Relaxed structures: SnSi2Ge3

Films of SnSi2Ge3 were cut with (010) or (110) faces. Hydrogen caps every broken bond. Indices refer to the conventional cell of the ordered crystal (Cmc21). The in-plane lattice was held at the bulk's, and all atoms relaxed.

SnSi2Ge3 (Cmc21), relaxed in r2SCAN:
{"group": "Cmc2_1", "cell": {"a": 4.03, "b": 21.084, "c": 6.651}, "sites": [["Ge", "4a", 0, 0.1027, 0.5103], ["Ge", "4a", 0, 0.2123, 0.9821], ["Ge", "4a", 0, 0.4458, 0.5073], ["Si", "4a", 0, 0.1047, 0.8761], ["Si", "4a", 0, 0.4473, 0.8783], ["Sn", "4a", 0, 0.2201, 0.371]]}

SnSi2Ge3 (Cmc21), relaxed in PBEsol:
{"group": "Cmc2_1", "cell": {"a": 4.024, "b": 21.061, "c": 6.631}, "sites": [["Ge", "4a", 0, 0.1023, 0.5103], ["Ge", "4a", 0, 0.212, 0.9814], ["Ge", "4a", 0, 0.4458, 0.5075], ["Si", "4a", 0, 0.1043, 0.8761], ["Si", "4a", 0, 0.4473, 0.8781], ["Sn", "4a", 0, 0.2196, 0.3715]]}

The (010) surface of SnSi2Ge3 (Cmc21), 10.5 Å film, hydrogen-capped, relaxed in r2SCAN:
16
Lattice="6.6515 0 0 0 4.0316 0 0 0 24.1625" pbc="T T F"
H 3.776 2.016 6.538
H 0.37 2.016 6.554
Si 4.155 2.016 7.983
Ge 6.581 2.016 8.031
Si 0.829 0 9.038
Ge 3.245 0 8.979
Ge 0.111 0 11.301
Sn 4.175 0 11.444
Sn 0.85 2.016 12.718
Ge 3.437 2.016 12.862
Si 4.154 2.016 15.124
Ge 6.571 2.016 15.183
Ge 3.255 0 16.132
Si 0.829 0 16.179
H 0.45 0 17.624
H 3.695 0 17.609

The (010) surface of SnSi2Ge3 (Cmc21), 10.5 Å film, hydrogen-capped, relaxed in PBEsol:
16
Lattice="6.6328 0 0 0 4.0243 0 0 0 24.1625" pbc="T T F"
H 0.376 2.012 6.544
H 3.757 2.012 6.531
Si 4.143 2.012 7.988
Ge 6.564 2.012 8.033
Si 0.825 0 9.037
Ge 3.237 0 8.981
Ge 0.113 0 11.298
Sn 4.161 0 11.44
Sn 0.844 2.012 12.723
Ge 3.429 2.012 12.864
Si 4.142 2.012 15.126
Ge 6.553 2.012 15.181
Ge 3.248 0 16.13
Si 0.827 0 16.174
H 0.441 0 17.631
H 3.693 0 17.618

The (110) surface of SnSi2Ge3 (Cmc21), 7.9 Å film, hydrogen-capped, relaxed in r2SCAN:
36
Lattice="6.6515 0 0 0 10.7341 0 0 0 22.8845" pbc="T T F"
H 0.372 9.139 6.717
H 3.707 9.192 6.679
H 3.598 5.195 6.886
H 0.749 5.501 7.072
H 0.39 1.89 8.035
H 3.682 1.946 7.979
Si 0.838 8.588 8.024
Ge 3.237 8.617 8.026
Sn 4.177 6.169 8.181
Ge 0.12 6.327 8.204
Si 0.827 1.434 9.388
Ge 3.254 1.465 9.377
Si 4.144 10.003 9.748
Ge 6.586 9.967 9.759
Ge 3.463 5.197 10.507
Sn 0.86 5.343 10.517
Ge 6.574 2.93 11.022
Si 4.152 2.972 11.006
Si 0.826 9.275 11.878
Ge 3.248 9.317 11.863
Sn 4.185 6.904 12.368
Ge 0.137 7.05 12.378
Si 0.818 2.244 13.136
Ge 3.26 2.279 13.126
Ge 6.579 0.048 13.508
Si 4.153 0.079 13.496
Ge 3.446 5.919 14.68
Sn 0.851 6.078 14.704
H 3.716 10.356 14.85
Ge 6.563 3.629 14.858
Si 4.164 3.659 14.86
H 0.356 10.3 14.906
H 4.075 6.745 15.812
H 0.272 7.051 15.998
H 0.381 3.054 16.206
H 3.698 3.108 16.168

The (110) surface of SnSi2Ge3 (Cmc21), 7.9 Å film, hydrogen-capped, relaxed in PBEsol:
36
Lattice="6.6328 0 0 0 10.7178 0 0 0 22.8845" pbc="T T F"
H 0.361 9.129 6.71
H 3.71 9.178 6.671
H 3.568 5.18 6.89
H 0.766 5.478 7.069
H 0.38 1.89 8.026
H 3.68 1.951 7.968
Si 0.834 8.573 8.027
Ge 3.231 8.602 8.03
Sn 4.161 6.158 8.186
Ge 0.122 6.312 8.206
Si 0.825 1.429 9.39
Ge 3.246 1.462 9.375
Ge 6.566 9.95 9.762
Si 4.132 9.986 9.751
Ge 3.456 5.189 10.508
Sn 0.854 5.335 10.519
Ge 6.555 2.925 11.022
Si 4.139 2.964 11.007
Si 0.823 9.263 11.878
Ge 3.239 9.303 11.862
Sn 4.17 6.893 12.366
Ge 0.14 7.039 12.376
Si 0.816 2.242 13.133
Ge 3.25 2.278 13.122
Ge 6.562 0.048 13.509
Si 4.142 0.081 13.495
Ge 3.439 5.916 14.678
Sn 0.845 6.07 14.699
Ge 6.548 3.625 14.855
Si 4.15 3.655 14.857
H 0.364 10.276 14.917
H 3.697 10.338 14.859
H 4.082 6.75 15.815
H 0.251 7.047 15.995
H 0.393 3.05 16.214
H 3.677 3.099 16.175
